Crystal record: CsRbCd2SbAs (P1)

CsRbCd2SbAs was built from CsRbCd2Sb2 (P4mm) by replacing 50% of the Sb by As in an ordered pattern, then rearranging the As and Sb atoms into a pattern of space group P1.

The geometry is from HSE06 (420 eV cutoff). Values from r2SCAN follow a separate relaxation.

Computing times, on virtual CPUs of a shared AMD EPYC server
Method | k-points | One run
HSE06 | 4×4×4 | 3.6 min on 16 CPUs
r2SCAN | 4×4×4 | 3.1 min on 8 CPUs
HISS | 2×2×2 | 90 s on 6 CPUs
One run is the wall time to compute the 24-atom cell from scratch, at fixed geometry with those k-points, plus any analysis of its bands, orbitals and charges, which differs between methods. Semilocal runs correct the energies, forces and stresses of HISS for a coarse k-mesh, and a single run's time leaves them out.

Spin-orbit coupling is left out of the properties listed below, though the crystal holds Sb.

Band gap (eV): HSE06 gives 0.49, r2SCAN gives 0.18
Formation energy (eV/atom): HSE06 gives −0.471, r2SCAN gives −0.523
Volume per atom (Å³): HSE06 gives 33.79, r2SCAN gives 33.53

In HSE06 the gap is indirect.

At 0 K, the machine-learned potential PET-OMAD-S finds no imaginary vibration at the zone centre. In HSE06 another ordering, of space group Amm2, lies 4 meV/atom lower.

The crystal is triclinic (P1). Its primitive cell in extended XYZ format, in Å:
24
Lattice="9.5848 -0.0189 -0.0043 0.0109 9.5837 -0.0029 -0.0093 -4.7945 8.8303" pbc="T T T"
Rb 7.149 7.222 2.849
Rb 2.441 2.334 2.881
Rb 7.144 2.326 2.953
Rb 2.448 7.233 2.872
Cd 2.405 0 5.765
Cd 7.126 4.836 5.76
Cd 7.17 -0.068 5.768
Cd 2.477 4.776 5.759
Cd 0.012 2.327 5.778
Cd 4.833 -2.401 5.754
Cd 9.523 -2.356 5.757
Cd 4.781 2.381 5.767
As 9.578 -0.02 4.182
As 4.803 4.776 4.166
As 4.791 -0.009 4.188
As 7.171 -2.408 7.316
Sb 0.007 4.784 4.066
Sb 2.404 2.391 7.513
Sb 7.181 2.385 7.456
Sb 2.395 -2.403 7.452
Cs 9.518 0.057 0.098
Cs 4.867 4.712 0.155
Cs 4.862 0.067 0.129
Cs 9.522 4.703 0.093